Relaxed structures: LiPd2Ga

One point defect at a time was put into LiPd2Ga: Pd-on-Li antisite; Pd vacancy; Ga vacancy. The perfect cell has 32 atoms. Its lattice was held, and the atoms relaxed.

A neutral Pd-on-Li antisite in LiPd2Ga (Fm-3m), 32-atom cell, relaxed in PBEsol (Quantum ESPRESSO):
{"group": "Fm-3m", "cell": {"a": 11.932}, "sites": [["Ga", "8c", 0.25, 0.25, 0.25], ["Ga", "24e", 0, 0, 0.2524], ["Li", "4a", 0, 0, 0], ["Li", "24d", 0, 0.25, 0.25], ["Pd", "4b", 0, 0, 0.5], ["Pd", "32f", 0.124, 0.124, 0.124], ["Pd", "32f", 0.1284, 0.1284, 0.3716]]}

A neutral Pd vacancy in LiPd2Ga (Fm-3m), 32-atom cell, relaxed in PBEsol (Quantum ESPRESSO):
{"group": "F-43m", "cell": {"a": 11.932}, "sites": [["Ga", "16e", 0.1245, 0.1245, 0.1245], ["Ga", "16e", 0.1273, 0.1273, 0.6273], ["Li", "16e", 0.1246, 0.1246, 0.3754], ["Li", "16e", 0.1335, 0.1335, 0.8665], ["Pd", "4a", 0, 0, 0], ["Pd", "4b", 0, 0, 0.5], ["Pd", "4c", 0.25, 0.25, 0.25], ["Pd", "24f", 0, 0, 0.2499], ["Pd", "24g", 0.0037, 0.25, 0.25]]}

A neutral Ga vacancy in LiPd2Ga (Fm-3m), 32-atom cell, relaxed in PBEsol (Quantum ESPRESSO):
{"group": "Fm-3m", "cell": {"a": 11.932}, "sites": [["Ga", "4b", 0, 0, 0.5], ["Ga", "24d", 0, 0.25, 0.25], ["Li", "8c", 0.25, 0.25, 0.25], ["Li", "24e", 0, 0, 0.2478], ["Pd", "32f", 0.1236, 0.1236, 0.1236], ["Pd", "32f", 0.1246, 0.1246, 0.3754]]}
